Crystal record: Mg2HfZrTi2O10 (Cm)

This crystal was derived from MgZrTiO5 (Amm2; itself made from MgTi2O5 by substitution) by replacing 50% of the Zr by Hf in an ordered pattern.

r2SCAN: meta-GGA DFT (VASP), gave the structure
r2SCANh: hybrid DFT (VASP), at the r2SCAN geometry
PBEsol: plane-wave DFT (VASP), relaxed for itself

Computing times, on virtual CPUs of a shared Intel Xeon server
Method | k-points | One run
r2SCAN (VASP) | 3×7×7 | 3.7 min on 6 CPUs
PBEsol (VASP) | 3×7×7 | 2.6 min on 4 CPUs
SCAN (VASP) | 3×7×7 | 6.5 min on 4 CPUs
r2SCANh (VASP) | 2×4×4 | 12 min on 16 CPUs
One run is the wall time to compute the 16-atom cell from scratch, at fixed geometry with those k-points, plus any analysis of its bands, orbitals and charges, which differs between methods.

Band gap (eV): r2SCAN gives 3.48, r2SCANh gives 4.36, PBEsol gives 3.06
Formation energy (eV/atom): r2SCAN gives −3.450, PBEsol gives −3.228
Volume per atom (Å³): r2SCAN gives 12.35, PBEsol gives 12.29
Harmonic-mean hole mass (m_e): r2SCAN gives 3.07, PBEsol gives 3.06

In r2SCAN the gap is indirect; the valence edge is mainly O p; the conduction edge is mainly Ti d.

At 0 K, the machine-learned potential MACE-MPA-0+D3(BJ) finds no imaginary vibration in a supercell of 64 atoms.

data_Mg2HfZrTi2O10
_symmetry_space_group_name_H-M 'Cm'
_symmetry_Int_Tables_number 8
_cell_length_a 10.022
_cell_length_b 3.865
_cell_length_c 10.2
_cell_angle_alpha 90
_cell_angle_beta 90.24
_cell_angle_gamma 90
loop_
_atom_site_label
_atom_site_fract_x
_atom_site_fract_y
_atom_site_fract_z
O1 0.3061 0 0.692
O2 0.687 0 0.8208
O3 0.6866 0 0.1763
O4 0.3051 0 0.3084
O5 0.0534 0 0.6434
O6 0.9598 0 0.87
O7 0.7744 0 0.5023
O8 0.2231 0 0.999
O9 0.0571 0 0.3562
O10 0.9607 0 0.1291
Mg1 0.1876 0 0.502
Mg2 0.8047 0 0.9997
Ti1 0.1335 0 0.8216
Ti2 0.1344 0 0.1768
Hf1 0.8623 0 0.6884
Zr1 0.8643 0 0.314